Computed properties of RbKLa2S4 (C2/m)

This crystal was derived from RbKHo2S4 (C2/m; itself made from RbHoS2 by substitution) by replacing Ho by La.

We optimised the atoms and lattice with plane-wave PBE, keeping the symmetry. We then ran r2SCAN on the result. For comparison we relaxed it with the machine-learned potential PET-OMat-S.

Computing times, on virtual CPUs of a shared Intel Xeon (Granite Rapids) server
Method | k-points | One run
PBE | 9×5×9 | 2.3 min on 2 CPUs
r2SCAN | 9×5×9 | 3.5 min on 1 CPU
PET-OMat-S | n/a | under 1 s on 1 CPU
One run is the wall time to compute the 8-atom cell from scratch, at fixed geometry with those k-points, plus any analysis of its bands, orbitals and charges, which differs between methods.

The formation energy's elemental references include the S8 molecule.

Property | Method and value
Band gap (eV) | PBE gives 2.69, r2SCAN gives 3.03
Formation energy (eV/atom) | PBE gives −1.920, PET-OMat-S gives −1.914
Volume per atom (Å³) | PBE gives 30.35, PET-OMat-S gives 30.33
Bulk modulus (GPa) | PET-OMat-S gives 37
Harmonic-mean hole mass (m_e) | PBE gives 0.82

In PBE the gap is indirect; the valence edge is mainly S p; the conduction edge is mainly La d.

At 0 K, PET-OMat-S finds no imaginary vibration in a supercell of 16 atoms.

{"space_group": "C2/m (No. 12)", "abc_angstrom": [15.263, 4.314, 7.475], "angles": [90, 99.34, 90], "sites": [["S", "4i", 0.1475, 0, 0.3861], ["S", "4i", 0.3498, 0, 0.1198], ["K", "2d", 0, 0.5, 0.5], ["Rb", "2a", 0, 0, 0], ["La", "4i", 0.7491, 0, 0.2506]]}

K has 6 S at 3.33 to 3.35 Å; Rb has 6 S at 3.36 to 3.37 Å; La has 6 S at 2.91 to 2.93 Å.